Relaxed structures: ZrHfSe2Te2

A uniaxial stress strained ZrHfSe2Te2 along [100]. Positive strain is tensile. Indices refer to the conventional cell of the ordered crystal (P2/m). The atoms and the rest of the lattice relaxed, so that the only stress is the imposed one.

ZrHfSe2Te2 (P2/m), relaxed in LDA (VASP):
{"group": "P2/m", "cell": {"a": 6.33, "b": 3.757, "c": 6.487, "beta": 91.96}, "sites": [["Hf", "1f", 0, 0.5, 0.5], ["Se", "2n", 0.2434, 0.5, 0.1788], ["Te", "2m", 0.2917, 0, 0.6743], ["Zr", "1a", 0, 0, 0]]}

ZrHfSe2Te2 (P2/m), relaxed in vdW-DF3-opt1 (Quantum ESPRESSO):
{"group": "P2/m", "cell": {"a": 6.497, "b": 3.823, "c": 6.606, "beta": 92.35}, "sites": [["Hf", "1f", 0, 0.5, 0.5], ["Se", "2n", 0.2362, 0.5, 0.179], ["Te", "2m", 0.2854, 0, 0.6765], ["Zr", "1a", 0, 0, 0]]}

ZrHfSe2Te2 (P2/m), relaxed in r2SCAN+rVV10+SOC (our DFT code):
{"group": "P2/m", "cell": {"a": 6.599, "b": 3.865, "c": 6.679, "beta": 93.02}, "sites": [["Hf", "1f", 0, 0.5, 0.5], ["Se", "2n", 0.2284, 0.5, 0.182], ["Te", "2m", 0.2777, 0, 0.6781], ["Zr", "1a", 0, 0, 0]]}

ZrHfSe2Te2 (P2/m), relaxed in rev-vdW-DF2 (CP2K):
{"group": "P2/m", "cell": {"a": 6.624, "b": 3.864, "c": 6.675, "beta": 93.0}, "sites": [["Hf", "1f", 0, 0.5, 0.5], ["Se", "2n", 0.2319, 0.5, 0.1825], ["Te", "2m", 0.2808, 0, 0.6787], ["Zr", "1a", 0, 0, 0]]}

ZrHfSe2Te2 (P2/m), -1.5% uniaxial strain along [100], relaxed in r2SCAN+rVV10 (our DFT code):
{"group": "P2/m", "cell": {"a": 6.492, "b": 3.882, "c": 6.694, "beta": 92.95}, "sites": [["Hf", "1f", 0, 0.5, 0.5], ["Se", "2n", 0.2309, 0.5, 0.1811], ["Te", "2m", 0.2803, 0, 0.6776], ["Zr", "1a", 0, 0, 0]]}

ZrHfSe2Te2 (P2/m), -1.5% uniaxial strain along [100], relaxed in rVV10 (our DFT code):
{"group": "P2/m", "cell": {"a": 6.494, "b": 3.907, "c": 6.761, "beta": 92.72}, "sites": [["Hf", "1f", 0, 0.5, 0.5], ["Se", "2n", 0.2358, 0.5, 0.1805], ["Te", "2m", 0.2853, 0, 0.6779], ["Zr", "1a", 0, 0, 0]]}

ZrHfSe2Te2 (P2/m), -1.5% uniaxial strain along [100], relaxed in LDA (VASP):
{"group": "P2/m", "cell": {"a": 6.235, "b": 3.762, "c": 6.498, "beta": 91.86}, "sites": [["Hf", "1f", 0, 0.5, 0.5], ["Se", "2n", 0.2464, 0.5, 0.1784], ["Te", "2m", 0.2944, 0, 0.674], ["Zr", "1a", 0, 0, 0]]}

ZrHfSe2Te2 (P2/m), -1.5% uniaxial strain along [100], relaxed in vdW-DF3-opt1 (Quantum ESPRESSO):
{"group": "P2/m", "cell": {"a": 6.4, "b": 3.827, "c": 6.618, "beta": 92.22}, "sites": [["Hf", "1f", 0, 0.5, 0.5], ["Se", "2n", 0.2391, 0.5, 0.1784], ["Te", "2m", 0.2884, 0, 0.676], ["Zr", "1a", 0, 0, 0]]}

ZrHfSe2Te2 (P2/m), -1.5% uniaxial strain along [100], relaxed in r2SCAN+rVV10+SOC (our DFT code):
{"group": "P2/m", "cell": {"a": 6.5, "b": 3.872, "c": 6.687, "beta": 92.81}, "sites": [["Hf", "1f", 0, 0.5, 0.5], ["Se", "2n", 0.2312, 0.5, 0.181], ["Te", "2m", 0.2806, 0, 0.6771], ["Zr", "1a", 0, 0, 0]]}

ZrHfSe2Te2 (P2/m), -1.5% uniaxial strain along [100], relaxed in rev-vdW-DF2 (CP2K):
{"group": "P2/m", "cell": {"a": 6.524, "b": 3.87, "c": 6.686, "beta": 92.78}, "sites": [["Hf", "1f", 0, 0.5, 0.5], ["Se", "2n", 0.2348, 0.5, 0.1815], ["Te", "2m", 0.2837, 0, 0.6778], ["Zr", "1a", 0, 0, 0]]}

ZrHfSe2Te2 (P2/m), +1.5% uniaxial strain along [100], relaxed in r2SCAN+rVV10 (our DFT code):
{"group": "P2/m", "cell": {"a": 6.683, "b": 3.866, "c": 6.69, "beta": 93.35}, "sites": [["Hf", "1e", 0.5, 0.5, 0], ["Se", "2n", 0.1832, 0.5, 0.2253], ["Te", "2m", 0.3203, 0, 0.7254], ["Zr", "1a", 0, 0, 0]]}

ZrHfSe2Te2 (P2/m), +1.5% uniaxial strain along [100], relaxed in rVV10 (our DFT code):
{"group": "P2/m", "cell": {"a": 6.692, "b": 3.895, "c": 6.741, "beta": 93.23}, "sites": [["Hf", "1f", 0, 0.5, 0.5], ["Se", "2n", 0.2302, 0.5, 0.1828], ["Te", "2m", 0.2797, 0, 0.6801], ["Zr", "1a", 0, 0, 0]]}

ZrHfSe2Te2 (P2/m), +1.5% uniaxial strain along [100], relaxed in LDA (VASP):
{"group": "P2/m", "cell": {"a": 6.425, "b": 3.755, "c": 6.475, "beta": 92.22}, "sites": [["Hf", "1f", 0, 0.5, 0.5], ["Se", "2n", 0.2404, 0.5, 0.1797], ["Te", "2m", 0.2886, 0, 0.6752], ["Zr", "1a", 0, 0, 0]]}

ZrHfSe2Te2 (P2/m), +1.5% uniaxial strain along [100], relaxed in vdW-DF3-opt1 (Quantum ESPRESSO):
{"group": "P2/m", "cell": {"a": 6.594, "b": 3.82, "c": 6.597, "beta": 92.52}, "sites": [["Hf", "1f", 0, 0.5, 0.5], ["Se", "2n", 0.2332, 0.5, 0.1798], ["Te", "2m", 0.2823, 0, 0.6771], ["Zr", "1a", 0, 0, 0]]}

ZrHfSe2Te2 (P2/m), +1.5% uniaxial strain along [100], relaxed in r2SCAN+rVV10+SOC (our DFT code):
{"group": "P2/m", "cell": {"a": 6.672, "b": 3.862, "c": 6.698, "beta": 93.3}, "sites": [["Hf", "1e", 0.5, 0.5, 0], ["Se", "2n", 0.1832, 0.5, 0.2255], ["Te", "2m", 0.3206, 0, 0.7253], ["Zr", "1a", 0, 0, 0]]}

ZrHfSe2Te2 (P2/m), +1.5% uniaxial strain along [100], relaxed in rev-vdW-DF2 (CP2K):
{"group": "P2/m", "cell": {"a": 6.666, "b": 3.861, "c": 6.723, "beta": 93.25}, "sites": [["Hf", "1e", 0.5, 0.5, 0], ["Se", "2n", 0.1836, 0.5, 0.2291], ["Te", "2m", 0.3202, 0, 0.7222], ["Zr", "1a", 0, 0, 0]]}

ZrHfSe2Te2 (P2/m), +3% uniaxial strain along [100], relaxed in r2SCAN+rVV10 (our DFT code):
{"group": "P2/m", "cell": {"a": 6.679, "b": 3.864, "c": 6.789, "beta": 93.7}, "sites": [["Hf", "1e", 0.5, 0.5, 0], ["Se", "2n", 0.1847, 0.5, 0.2224], ["Te", "2m", 0.3188, 0, 0.7286], ["Zr", "1a", 0, 0, 0]]}

ZrHfSe2Te2 (P2/m), +3% uniaxial strain along [100], relaxed in rVV10 (our DFT code):
{"group": "P2/m", "cell": {"a": 6.733, "b": 3.892, "c": 6.791, "beta": 93.58}, "sites": [["Hf", "1e", 0.5, 0.5, 0], ["Se", "2n", 0.1843, 0.5, 0.2273], ["Te", "2m", 0.3183, 0, 0.7233], ["Zr", "1a", 0, 0, 0]]}

ZrHfSe2Te2 (P2/m), +3% uniaxial strain along [100], relaxed in LDA (VASP):
{"group": "P2/m", "cell": {"a": 6.467, "b": 3.755, "c": 6.52, "beta": 92.51}, "sites": [["Hf", "1e", 0.5, 0.5, 0], ["Se", "2n", 0.1807, 0.5, 0.2372], ["Te", "2m", 0.3236, 0, 0.7148], ["Zr", "1a", 0, 0, 0]]}

ZrHfSe2Te2 (P2/m), +3% uniaxial strain along [100], relaxed in vdW-DF3-opt1 (Quantum ESPRESSO):
{"group": "P2/m", "cell": {"a": 6.586, "b": 3.817, "c": 6.692, "beta": 92.74}, "sites": [["Hf", "1e", 0.5, 0.5, 0], ["Se", "2n", 0.1807, 0.5, 0.2303], ["Te", "2m", 0.322, 0, 0.7209], ["Zr", "1a", 0, 0, 0]]}

ZrHfSe2Te2 (P2/m), +3% uniaxial strain along [100], relaxed in r2SCAN+rVV10+SOC (our DFT code):
{"group": "P2/m", "cell": {"a": 6.668, "b": 3.86, "c": 6.797, "beta": 93.65}, "sites": [["Hf", "1e", 0.5, 0.5, 0], ["Se", "2n", 0.1847, 0.5, 0.2225], ["Te", "2m", 0.319, 0, 0.7285], ["Zr", "1a", 0, 0, 0]]}

ZrHfSe2Te2 (P2/m), +3% uniaxial strain along [100], relaxed in rev-vdW-DF2 (CP2K):
{"group": "P2/m", "cell": {"a": 6.659, "b": 3.859, "c": 6.822, "beta": 93.57}, "sites": [["Hf", "1e", 0.5, 0.5, 0], ["Se", "2n", 0.1849, 0.5, 0.2261], ["Te", "2m", 0.3188, 0, 0.7253], ["Zr", "1a", 0, 0, 0]]}

ZrHfSe2Te2 (P2/m), +3% uniaxial strain along [100], other dimensions held, relaxed in r2SCAN+rVV10 (our DFT code):
{"group": "P2/m", "cell": {"a": 6.688, "b": 3.872, "c": 6.789, "beta": 93.2}, "sites": [["Hf", "1e", 0.5, 0.5, 0], ["Se", "2n", 0.1827, 0.5, 0.2219], ["Te", "2m", 0.3212, 0, 0.7292], ["Zr", "1a", 0, 0, 0]]}

ZrHfSe2Te2 (P2/m), +3% uniaxial strain along [100], other dimensions held, relaxed in rVV10 (our DFT code):
{"group": "P2/m", "cell": {"a": 6.751, "b": 3.9, "c": 6.791, "beta": 93.02}, "sites": [["Hf", "1e", 0.5, 0.5, 0], ["Se", "2n", 0.1821, 0.5, 0.2267], ["Te", "2m", 0.321, 0, 0.724], ["Zr", "1a", 0, 0, 0]]}

ZrHfSe2Te2 (P2/m), +3% uniaxial strain along [100], other dimensions held, relaxed in LDA (VASP):
{"group": "P2/m", "cell": {"a": 6.486, "b": 3.757, "c": 6.52, "beta": 92.04}, "sites": [["Hf", "1e", 0.5, 0.5, 0], ["Se", "2n", 0.179, 0.5, 0.2366], ["Te", "2m", 0.3257, 0, 0.7154], ["Zr", "1a", 0, 0, 0]]}

ZrHfSe2Te2 (P2/m), +3% uniaxial strain along [100], other dimensions held, relaxed in vdW-DF3-opt1 (Quantum ESPRESSO):
{"group": "P2/m", "cell": {"a": 6.607, "b": 3.823, "c": 6.692, "beta": 92.44}, "sites": [["Hf", "1e", 0.5, 0.5, 0], ["Se", "2n", 0.1795, 0.5, 0.2297], ["Te", "2m", 0.3234, 0, 0.7215], ["Zr", "1a", 0, 0, 0]]}

ZrHfSe2Te2 (P2/m), +3% uniaxial strain along [100], other dimensions held, relaxed in r2SCAN+rVV10+SOC (our DFT code):
{"group": "P2/m", "cell": {"a": 6.679, "b": 3.865, "c": 6.797, "beta": 93.1}, "sites": [["Hf", "1e", 0.5, 0.5, 0], ["Se", "2n", 0.1826, 0.5, 0.2221], ["Te", "2m", 0.3216, 0, 0.7291], ["Zr", "1a", 0, 0, 0]]}

ZrHfSe2Te2 (P2/m), +3% uniaxial strain along [100], other dimensions held, relaxed in rev-vdW-DF2 (CP2K):
{"group": "P2/m", "cell": {"a": 6.675, "b": 3.864, "c": 6.822, "beta": 93.12}, "sites": [["Hf", "1e", 0.5, 0.5, 0], ["Se", "2n", 0.1832, 0.5, 0.2256], ["Te", "2m", 0.3209, 0, 0.7259], ["Zr", "1a", 0, 0, 0]]}
